Relaxed structures: CdHgZnTe3

In CdHgZnTe3, every Cd atom was replaced by Be, Mg or Sn. Each began in the structure of CdHgZnTe3, and the atoms and the lattice relaxed within its symmetry.

BeHgZnTe3 (Cm), relaxed in PBEsol (VASP):
{"group": "Cm", "cell": {"a": 14.167, "b": 4.258, "c": 6.107, "beta": 115.49}, "sites": [["Be", "2a", 0.1685, 0.5, 0.1687], ["Hg", "2a", 0.0034, 0, 0.5094], ["Te", "2a", 0.0074, 0.5, 0.2156], ["Te", "2a", 0.1757, 0, 0.9637], ["Te", "2a", 0.3167, 0.5, 0.5655], ["Zn", "2a", 0.3283, 0, 0.827]]}

SnHgZnTe3 (Cm), relaxed in PBEsol (VASP):
{"group": "Cm", "cell": {"a": 13.666, "b": 4.432, "c": 6.99, "beta": 109.31}, "sites": [["Hg", "2a", 0.4836, 0.5, 0.4733], ["Sn", "2a", 0.1976, 0.5, 0.1634], ["Te", "2a", 0.1496, 0, 0.8675], ["Te", "2a", 0.3307, 0.5, 0.6546], ["Te", "2a", 0.4936, 0, 0.2252], ["Zn", "2a", 0.3449, 0, 0.866]]}

MgHgZnTe3 (Cm), held on the lattice of CdHgZnTe3, relaxed in r2SCAN (VASP):
{"group": "Cm", "cell": {"a": 15.032, "b": 4.524, "c": 6.43, "beta": 115.31}, "sites": [["Hg", "2a", 0.4964, 0.5, 0.4939], ["Mg", "2a", 0.1695, 0.5, 0.172], ["Te", "2a", 0.1746, 0, 0.4312], ["Te", "2a", 0.3306, 0.5, 0.0578], ["Te", "2a", 0.4953, 0, 0.7627], ["Zn", "2a", 0.3336, 0, 0.8324]]}

MgHgZnTe3 (Cm), held on the lattice of CdHgZnTe3, relaxed in PBEsol (VASP):
{"group": "Cm", "cell": {"a": 14.896, "b": 4.489, "c": 6.369, "beta": 115.3}, "sites": [["Hg", "2a", 0.4966, 0.5, 0.4948], ["Mg", "2a", 0.1697, 0.5, 0.1714], ["Te", "2a", 0.1741, 0, 0.433], ["Te", "2a", 0.3317, 0.5, 0.0579], ["Te", "2a", 0.4945, 0, 0.7602], ["Zn", "2a", 0.3334, 0, 0.8327]]}
